Relaxed structures: In4Ga2Te3Se3

Biaxial strain was applied to In4Ga2Te3Se3 in the (0001) plane. Positive strain is tensile. Indices refer to the conventional cell of the ordered crystal (P3m1). The atoms and the rest of the lattice relaxed, so that the only stress is the imposed one.

In4Ga2Te3Se3 (P3m1), relaxed in rev-vdW-DF2 (Quantum ESPRESSO):
{"group": "P3m1", "cell": {"a": 4.127, "c": 25.329}, "sites": [["Ga", "1a", 0, 0, 0.0022], ["Ga", "1b", "1/3", "2/3", 0.7693], ["In", "1a", 0, 0, 0.1057], ["In", "1b", "1/3", "2/3", 0.6653], ["In", "1c", "2/3", "1/3", 0.3391], ["In", "1c", "2/3", "1/3", 0.45], ["Se", "1a", 0, 0, 0.6164], ["Se", "1b", "1/3", "2/3", 0.2897], ["Se", "1b", "1/3", "2/3", 0.4989], ["Te", "1a", 0, 0, 0.8196], ["Te", "1c", "2/3", "1/3", 0.1652], ["Te", "1c", "2/3", "1/3", 0.9516]]}

In4Ga2Te3Se3 (P3m1), -2.4% biaxial strain in the (0001) plane, relaxed in HSE06+D3 (VASP):
{"group": "P3m1", "cell": {"a": 3.995, "c": 26.393}, "sites": [["Ga", "1a", 0, 0, 0.0046], ["Ga", "1b", "1/3", "2/3", 0.7672], ["In", "1a", 0, 0, 0.1034], ["In", "1b", "1/3", "2/3", 0.6679], ["In", "1c", "2/3", "1/3", 0.3414], ["In", "1c", "2/3", "1/3", 0.447], ["Se", "1a", 0, 0, 0.62], ["Se", "1b", "1/3", "2/3", 0.2933], ["Se", "1b", "1/3", "2/3", 0.495], ["Te", "1a", 0, 0, 0.8162], ["Te", "1c", "2/3", "1/3", 0.1616], ["Te", "1c", "2/3", "1/3", 0.9554]]}

In4Ga2Te3Se3 (P3m1), -2.4% biaxial strain in the (0001) plane, relaxed in rev-vdW-DF2 (Quantum ESPRESSO):
{"group": "P3m1", "cell": {"a": 4.028, "c": 25.8}, "sites": [["Ga", "1a", 0, 0, 0.003], ["Ga", "1b", "1/3", "2/3", 0.7687], ["In", "1a", 0, 0, 0.1044], ["In", "1b", "1/3", "2/3", 0.6669], ["In", "1c", "2/3", "1/3", 0.34], ["In", "1c", "2/3", "1/3", 0.4486], ["Se", "1a", 0, 0, 0.6166], ["Se", "1b", "1/3", "2/3", 0.2894], ["Se", "1b", "1/3", "2/3", 0.4989], ["Te", "1a", 0, 0, 0.8199], ["Te", "1c", "2/3", "1/3", 0.1649], ["Te", "1c", "2/3", "1/3", 0.9517]]}

In4Ga2Te3Se3 (P3m1), -2.4% biaxial strain in the (0001) plane, relaxed in r2SCAN+D3(BJ) (VASP):
{"group": "P3m1", "cell": {"a": 3.992, "c": 25.987}, "sites": [["Ga", "1a", 0, 0, 0.0038], ["Ga", "1b", "1/3", "2/3", 0.7674], ["In", "1a", 0, 0, 0.1037], ["In", "1b", "1/3", "2/3", 0.6671], ["In", "1c", "2/3", "1/3", 0.3412], ["In", "1c", "2/3", "1/3", 0.4484], ["Se", "1a", 0, 0, 0.6179], ["Se", "1b", "1/3", "2/3", 0.2917], ["Se", "1b", "1/3", "2/3", 0.4976], ["Te", "1a", 0, 0, 0.8173], ["Te", "1c", "2/3", "1/3", 0.1632], ["Te", "1c", "2/3", "1/3", 0.9537]]}

In4Ga2Te3Se3 (P3m1), -1.2% biaxial strain in the (0001) plane, relaxed in HSE06+D3 (VASP):
{"group": "P3m1", "cell": {"a": 4.044, "c": 26.189}, "sites": [["Ga", "1a", 0, 0, 0.004], ["Ga", "1b", "1/3", "2/3", 0.7676], ["In", "1a", 0, 0, 0.1037], ["In", "1b", "1/3", "2/3", 0.6675], ["In", "1c", "2/3", "1/3", 0.3411], ["In", "1c", "2/3", "1/3", 0.4476], ["Se", "1a", 0, 0, 0.6203], ["Se", "1b", "1/3", "2/3", 0.2936], ["Se", "1b", "1/3", "2/3", 0.4949], ["Te", "1a", 0, 0, 0.8162], ["Te", "1c", "2/3", "1/3", 0.1613], ["Te", "1c", "2/3", "1/3", 0.9553]]}

In4Ga2Te3Se3 (P3m1), -1.2% biaxial strain in the (0001) plane, relaxed in rev-vdW-DF2 (Quantum ESPRESSO):
{"group": "P3m1", "cell": {"a": 4.077, "c": 25.571}, "sites": [["Ga", "1a", 0, 0, 0.0027], ["Ga", "1b", "1/3", "2/3", 0.769], ["In", "1a", 0, 0, 0.1051], ["In", "1b", "1/3", "2/3", 0.6661], ["In", "1c", "2/3", "1/3", 0.3396], ["In", "1c", "2/3", "1/3", 0.4493], ["Se", "1a", 0, 0, 0.6165], ["Se", "1b", "1/3", "2/3", 0.2896], ["Se", "1b", "1/3", "2/3", 0.4989], ["Te", "1a", 0, 0, 0.8197], ["Te", "1c", "2/3", "1/3", 0.165], ["Te", "1c", "2/3", "1/3", 0.9517]]}

In4Ga2Te3Se3 (P3m1), -1.2% biaxial strain in the (0001) plane, relaxed in r2SCAN+D3(BJ) (VASP):
{"group": "P3m1", "cell": {"a": 4.041, "c": 25.771}, "sites": [["Ga", "1a", 0, 0, 0.0035], ["Ga", "1b", "1/3", "2/3", 0.7678], ["In", "1a", 0, 0, 0.1043], ["In", "1b", "1/3", "2/3", 0.6665], ["In", "1c", "2/3", "1/3", 0.3407], ["In", "1c", "2/3", "1/3", 0.4488], ["Se", "1a", 0, 0, 0.618], ["Se", "1b", "1/3", "2/3", 0.2918], ["Se", "1b", "1/3", "2/3", 0.4974], ["Te", "1a", 0, 0, 0.8172], ["Te", "1c", "2/3", "1/3", 0.1633], ["Te", "1c", "2/3", "1/3", 0.9538]]}

In4Ga2Te3Se3 (P3m1), +1.2% biaxial strain in the (0001) plane, relaxed in HSE06+D3 (VASP):
{"group": "P3m1", "cell": {"a": 4.142, "c": 25.735}, "sites": [["Ga", "1a", 0, 0, 0.0035], ["Ga", "1b", "1/3", "2/3", 0.768], ["In", "1a", 0, 0, 0.1051], ["In", "1b", "1/3", "2/3", 0.6659], ["In", "1c", "2/3", "1/3", 0.3402], ["In", "1c", "2/3", "1/3", 0.4487], ["Se", "1a", 0, 0, 0.6202], ["Se", "1b", "1/3", "2/3", 0.294], ["Se", "1b", "1/3", "2/3", 0.4946], ["Te", "1a", 0, 0, 0.8158], ["Te", "1c", "2/3", "1/3", 0.1615], ["Te", "1c", "2/3", "1/3", 0.9555]]}

In4Ga2Te3Se3 (P3m1), +1.2% biaxial strain in the (0001) plane, relaxed in rev-vdW-DF2 (Quantum ESPRESSO):
{"group": "P3m1", "cell": {"a": 4.176, "c": 25.085}, "sites": [["Ga", "1a", 0, 0, 0.0017], ["Ga", "1b", "1/3", "2/3", 0.7697], ["In", "1a", 0, 0, 0.1063], ["In", "1b", "1/3", "2/3", 0.6645], ["In", "1c", "2/3", "1/3", 0.3387], ["In", "1c", "2/3", "1/3", 0.4508], ["Se", "1a", 0, 0, 0.6164], ["Se", "1b", "1/3", "2/3", 0.2899], ["Se", "1b", "1/3", "2/3", 0.499], ["Te", "1a", 0, 0, 0.8196], ["Te", "1c", "2/3", "1/3", 0.1652], ["Te", "1c", "2/3", "1/3", 0.9514]]}

In4Ga2Te3Se3 (P3m1), +1.2% biaxial strain in the (0001) plane, relaxed in r2SCAN+D3(BJ) (VASP):
{"group": "P3m1", "cell": {"a": 4.139, "c": 25.312}, "sites": [["Ga", "1a", 0, 0, 0.0029], ["Ga", "1b", "1/3", "2/3", 0.7683], ["In", "1a", 0, 0, 0.1057], ["In", "1b", "1/3", "2/3", 0.6649], ["In", "1c", "2/3", "1/3", 0.3397], ["In", "1c", "2/3", "1/3", 0.45], ["Se", "1a", 0, 0, 0.6179], ["Se", "1b", "1/3", "2/3", 0.2922], ["Se", "1b", "1/3", "2/3", 0.4972], ["Te", "1a", 0, 0, 0.8169], ["Te", "1c", "2/3", "1/3", 0.1635], ["Te", "1c", "2/3", "1/3", 0.954]]}

In4Ga2Te3Se3 (P3m1), +2.4% biaxial strain in the (0001) plane, relaxed in HSE06+D3 (VASP):
{"group": "P3m1", "cell": {"a": 4.191, "c": 25.495}, "sites": [["Ga", "1a", 0, 0, 0.0031], ["Ga", "1b", "1/3", "2/3", 0.7681], ["In", "1a", 0, 0, 0.1058], ["In", "1b", "1/3", "2/3", 0.665], ["In", "1c", "2/3", "1/3", 0.3398], ["In", "1c", "2/3", "1/3", 0.4495], ["Se", "1a", 0, 0, 0.62], ["Se", "1b", "1/3", "2/3", 0.2943], ["Se", "1b", "1/3", "2/3", 0.4947], ["Te", "1a", 0, 0, 0.8155], ["Te", "1c", "2/3", "1/3", 0.1617], ["Te", "1c", "2/3", "1/3", 0.9555]]}

In4Ga2Te3Se3 (P3m1), +2.4% biaxial strain in the (0001) plane, relaxed in rev-vdW-DF2 (Quantum ESPRESSO):
{"group": "P3m1", "cell": {"a": 4.226, "c": 24.824}, "sites": [["Ga", "1a", 0, 0, 0.001], ["Ga", "1b", "1/3", "2/3", 0.7701], ["In", "1a", 0, 0, 0.1069], ["In", "1b", "1/3", "2/3", 0.6637], ["In", "1c", "2/3", "1/3", 0.3382], ["In", "1c", "2/3", "1/3", 0.4516], ["Se", "1a", 0, 0, 0.6163], ["Se", "1b", "1/3", "2/3", 0.2901], ["Se", "1b", "1/3", "2/3", 0.4992], ["Te", "1a", 0, 0, 0.8197], ["Te", "1c", "2/3", "1/3", 0.1653], ["Te", "1c", "2/3", "1/3", 0.9511]]}

In4Ga2Te3Se3 (P3m1), +2.4% biaxial strain in the (0001) plane, relaxed in r2SCAN+D3(BJ) (VASP):
{"group": "P3m1", "cell": {"a": 4.188, "c": 25.058}, "sites": [["Ga", "1a", 0, 0, 0.0022], ["Ga", "1b", "1/3", "2/3", 0.7686], ["In", "1a", 0, 0, 0.1062], ["In", "1b", "1/3", "2/3", 0.6641], ["In", "1c", "2/3", "1/3", 0.3393], ["In", "1c", "2/3", "1/3", 0.4508], ["Se", "1a", 0, 0, 0.6179], ["Se", "1b", "1/3", "2/3", 0.2924], ["Se", "1b", "1/3", "2/3", 0.4973], ["Te", "1a", 0, 0, 0.8169], ["Te", "1c", "2/3", "1/3", 0.1635], ["Te", "1c", "2/3", "1/3", 0.9537]]}

In4Ga2Te3Se3 (P3m1), +2.4% biaxial strain in the (0001) plane, other dimensions held, relaxed in HSE06+D3 (VASP):
{"group": "P3m1", "cell": {"a": 4.191, "c": 25.983}, "sites": [["Ga", "1a", 0, 0, 0.0035], ["Ga", "1b", "1/3", "2/3", 0.7675], ["In", "1a", 0, 0, 0.1044], ["In", "1b", "1/3", "2/3", 0.6661], ["In", "1c", "2/3", "1/3", 0.3411], ["In", "1c", "2/3", "1/3", 0.4489], ["Se", "1a", 0, 0, 0.6218], ["Se", "1b", "1/3", "2/3", 0.2963], ["Se", "1b", "1/3", "2/3", 0.4934], ["Te", "1a", 0, 0, 0.8141], ["Te", "1c", "2/3", "1/3", 0.1594], ["Te", "1c", "2/3", "1/3", 0.9567]]}

In4Ga2Te3Se3 (P3m1), +2.4% biaxial strain in the (0001) plane, other dimensions held, relaxed in rev-vdW-DF2 (Quantum ESPRESSO):
{"group": "P3m1", "cell": {"a": 4.226, "c": 25.329}, "sites": [["Ga", "1a", 0, 0, 0.0022], ["Ga", "1b", "1/3", "2/3", 0.769], ["In", "1a", 0, 0, 0.1063], ["In", "1b", "1/3", "2/3", 0.6644], ["In", "1c", "2/3", "1/3", 0.3391], ["In", "1c", "2/3", "1/3", 0.4506], ["Se", "1a", 0, 0, 0.6176], ["Se", "1b", "1/3", "2/3", 0.2917], ["Se", "1b", "1/3", "2/3", 0.4976], ["Te", "1a", 0, 0, 0.8179], ["Te", "1c", "2/3", "1/3", 0.1638], ["Te", "1c", "2/3", "1/3", 0.953]]}

In4Ga2Te3Se3 (P3m1), +2.4% biaxial strain in the (0001) plane, other dimensions held, relaxed in r2SCAN+D3(BJ) (VASP):
{"group": "P3m1", "cell": {"a": 4.188, "c": 25.55}, "sites": [["Ga", "1a", 0, 0, 0.0032], ["Ga", "1b", "1/3", "2/3", 0.7679], ["In", "1a", 0, 0, 0.1055], ["In", "1b", "1/3", "2/3", 0.6651], ["In", "1c", "2/3", "1/3", 0.34], ["In", "1c", "2/3", "1/3", 0.4498], ["Se", "1a", 0, 0, 0.6194], ["Se", "1b", "1/3", "2/3", 0.2938], ["Se", "1b", "1/3", "2/3", 0.4957], ["Te", "1a", 0, 0, 0.8155], ["Te", "1c", "2/3", "1/3", 0.1619], ["Te", "1c", "2/3", "1/3", 0.9554]]}
